Relaxed structures: Hf2Ti2AlN3

Hydrostatic pressure was applied to Hf2Ti2AlN3. The atoms and the lattice relaxed at each pressure.

Hf2Ti2AlN3 (P-3m1), relaxed in PBEsol (Quantum ESPRESSO):
{"group": "P-3m1", "cell": {"a": 3.073, "c": 23.986}, "sites": [["Al", "2d", "1/3", "2/3", 0.2633], ["Hf", "2c", 0, 0, 0.1655], ["Hf", "2d", "1/3", "2/3", 0.0573], ["N", "1a", 0, 0, 0], ["N", "1b", 0, 0, 0.5], ["N", "2d", "1/3", "2/3", 0.6], ["N", "2d", "1/3", "2/3", 0.8889], ["Ti", "2c", 0, 0, 0.3548], ["Ti", "2d", "1/3", "2/3", 0.4492]]}

Hf2Ti2AlN3 (P-3m1), at 4 GPa, relaxed in PBEsol (Quantum ESPRESSO):
{"group": "P-3m1", "cell": {"a": 3.055, "c": 23.822}, "sites": [["Al", "2d", "1/3", "2/3", 0.2635], ["Hf", "2c", 0, 0, 0.1662], ["Hf", "2d", "1/3", "2/3", 0.0575], ["N", "1a", 0, 0, 0], ["N", "1b", 0, 0, 0.5], ["N", "2d", "1/3", "2/3", 0.6002], ["N", "2d", "1/3", "2/3", 0.8883], ["Ti", "2c", 0, 0, 0.3543], ["Ti", "2d", "1/3", "2/3", 0.4491]]}

Hf2Ti2AlN3 (P-3m1), at 8 GPa, relaxed in PBEsol (Quantum ESPRESSO):
{"group": "P-3m1", "cell": {"a": 3.039, "c": 23.675}, "sites": [["Al", "2d", "1/3", "2/3", 0.2637], ["Hf", "2c", 0, 0, 0.1668], ["Hf", "2d", "1/3", "2/3", 0.0576], ["N", "1a", 0, 0, 0], ["N", "1b", 0, 0, 0.5], ["N", "2d", "1/3", "2/3", 0.6004], ["N", "2d", "1/3", "2/3", 0.8879], ["Ti", "2c", 0, 0, 0.3539], ["Ti", "2d", "1/3", "2/3", 0.449]]}

Hf2Ti2AlN3 (P-3m1), at 16 GPa, relaxed in PBEsol (Quantum ESPRESSO):
{"group": "P-3m1", "cell": {"a": 3.008, "c": 23.416}, "sites": [["Al", "2d", "1/3", "2/3", 0.264], ["Hf", "2c", 0, 0, 0.1679], ["Hf", "2d", "1/3", "2/3", 0.0579], ["N", "1a", 0, 0, 0], ["N", "1b", 0, 0, 0.5], ["N", "2d", "1/3", "2/3", 0.6007], ["N", "2d", "1/3", "2/3", 0.8871], ["Ti", "2c", 0, 0, 0.3532], ["Ti", "2d", "1/3", "2/3", 0.4488]]}
